Relaxed structures: TiV3Al2C2

Films of TiV3Al2C2 with (11-20) faces were cut to different thicknesses. Each has the bulk's composition, and bare surfaces. The in-plane lattice was held at the bulk's, and all atoms relaxed.

The (11-20) surface of TiV3Al2C2 (P3m1), 4.4 Å film, relaxed in PBEsol:
24
Lattice="13.2175 0 0 0 5.0388 0 0 0 15.9089" pbc="T T F"
Ti 1.062 0.953 6.469
C 6.631 2.518 6.496
C 13.177 2.595 6.489
Al 9.918 0.709 6.606
Al 3.41 4.309 6.585
V 5.409 1.052 6.814
V 7.847 3.969 6.8
V 11.991 4.055 6.773
C 13.209 0.059 7.954
V 7.716 1.645 7.954
V 12.134 1.706 7.954
Al 3.237 1.839 7.954
Al 9.932 3.06 7.954
Ti 1.152 3.444 7.954
V 5.536 3.372 7.954
C 6.633 5.025 7.954
V 5.409 1.052 9.095
V 7.847 3.969 9.109
V 11.991 4.055 9.136
Al 9.918 0.709 9.303
Al 3.41 4.309 9.324
Ti 1.062 0.953 9.44
C 6.631 2.518 9.413
C 13.177 2.595 9.42

The (11-20) surface of TiV3Al2C2 (P3m1), 5.8 Å film, relaxed in PBEsol:
32
Lattice="13.2175 0 0 0 5.0388 0 0 0 17.3634" pbc="T T F"
Ti 1.043 0.963 6.444
C 6.643 2.538 6.489
C 13.107 2.581 6.466
Al 9.901 0.816 6.577
V 5.504 1.009 6.699
V 7.872 3.988 6.728
V 11.919 4.03 6.742
Al 3.417 4.322 6.68
C 13.163 0.032 7.872
V 7.709 1.646 7.943
Al 3.35 1.787 7.887
Ti 1.107 3.395 7.944
C 6.657 5.007 7.898
V 12.102 1.687 7.965
V 5.567 3.357 7.967
Al 9.897 3.155 8.075
Al 9.897 0.636 9.289
V 5.567 0.838 9.397
Ti 1.107 0.876 9.419
V 7.709 4.165 9.42
V 12.102 4.206 9.399
C 6.657 2.487 9.465
C 13.163 2.551 9.492
Al 3.35 4.306 9.476
V 7.872 1.469 10.635
V 11.919 1.51 10.621
Al 3.417 1.802 10.684
V 5.504 3.528 10.664
Al 9.901 3.335 10.786
C 6.643 0.018 10.875
C 13.107 0.061 10.898
Ti 1.043 3.483 10.92

The (11-20) surface of TiV3Al2C2 (P3m1), 7.3 Å film, relaxed in PBEsol:
40
Lattice="13.2175 0 0 0 5.0388 0 0 0 18.8178" pbc="T T F"
Ti 1.003 0.897 6.422
C 6.656 2.526 6.482
C 13.082 2.548 6.453
Al 9.889 0.782 6.661
V 5.521 1.008 6.688
V 7.812 4.028 6.699
V 11.99 4.083 6.65
Al 3.423 4.305 6.654
C 13.149 0.019 7.898
V 12.079 1.689 7.936
Al 3.342 1.752 7.896
Ti 1.11 3.386 7.873
V 5.551 3.357 7.934
C 6.645 5.028 7.921
V 7.732 1.668 7.95
Al 9.914 3.265 7.993
Ti 1.11 0.834 9.409
V 5.556 0.833 9.409
Al 9.91 0.791 9.409
C 6.631 2.515 9.409
C 13.184 2.538 9.409
Al 3.389 4.187 9.409
V 7.715 4.194 9.409
V 12.102 4.207 9.409
Al 9.914 3.265 10.825
C 13.149 0.019 10.92
V 7.732 1.668 10.867
V 12.079 1.689 10.882
Al 3.342 1.752 10.922
Ti 1.11 3.386 10.945
V 5.551 3.357 10.884
C 6.645 5.028 10.897
V 5.521 1.008 12.13
V 7.812 4.028 12.119
Al 9.889 0.782 12.157
V 11.99 4.083 12.167
Al 3.423 4.305 12.164
C 6.656 2.526 12.336
Ti 1.003 0.897 12.396
C 13.082 2.548 12.365
